Fe2Pt4Ni3 (C2/m)

The starting structure is a calculated one from the Alexandria database (agm005629944).

Method
Structure relaxed by PBEsol in the program VASP. Also run on that structure: r2SCAN (VASP). Relaxed separately: the machine-learned potential PET-OMat-S.

Computing times, on virtual CPUs of a shared Intel Xeon server
Method | k-points | One run
PBEsol (VASP) | 10×10×5 | not given
r2SCAN (VASP) | 10×10×5 | not given
PET-OMat-S | n/a | under 1 s on 1 CPU
PBEsol+DMFT (w2dynamics) | 10×10×4 | 14 min on 16 CPUs
One run is the wall time to compute the 9-atom cell from scratch, at fixed geometry with those k-points, plus any analysis of its bands, orbitals and charges, which differs between methods. DMFT's k-points and times are for primitive cells, which can have fewer atoms, and one run covers its bands and all the iterations of its loop.

The density of states is a broadened average over interpolated bands, and can be 20% or more from the value at the Fermi level itself. The spins were started parallel, and another order may lie lower.

Structure
data_Fe2Pt4Ni3
_symmetry_space_group_name_H-M 'C2/m'
_symmetry_Int_Tables_number 12
_cell_length_a 8.191
_cell_length_b 3.755
_cell_length_c 7.847
_cell_angle_alpha 90
_cell_angle_beta 106.73
_cell_angle_gamma 90
loop_
_atom_site_label
_atom_site_fract_x
_atom_site_fract_y
_atom_site_fract_z
Fe1 0.671 0 0.2282
Ni1 0 0 0
Ni2 0.3336 0 0.4508
Pt1 0.0075 0 0.3347
Pt2 0.3348 0 0.1119

Stability
At 0 K, PET-OMat-S finds no imaginary vibration in a supercell of 72 atoms.

Properties
Property | Method and value
Formation energy (eV/atom) | PBEsol gives −0.158, PET-OMat-S gives −0.185
Spin moment per atom (μB) | PBEsol gives 1.01, r2SCAN gives 1.12
Volume per atom (Å³) | PBEsol gives 12.84, PET-OMat-S gives 12.93
Bulk modulus (GPa) | PET-OMat-S gives 204
Density of states within 0.4 eV of E_F (states/eV per atom) | PBEsol gives 1.08, r2SCAN gives 0.77

It has no band gap in PBEsol, and the states at the Fermi level are mainly Ni d and Pt d. Dynamical mean-field theory (PBEsol+DMFT in w2dynamics; U = 6.6 eV and J = 0.82 eV on Fe d; U = 8.5 eV and J = 0.93 eV on Ni d) describes the paramagnet at 600 K. Such results depend on U and J. The paramagnet is a bad metal, in which d electrons of Fe scatter too strongly to form quasiparticles, so it has no mass enhancement. It has unscreened d moments of up to 2.7 μB.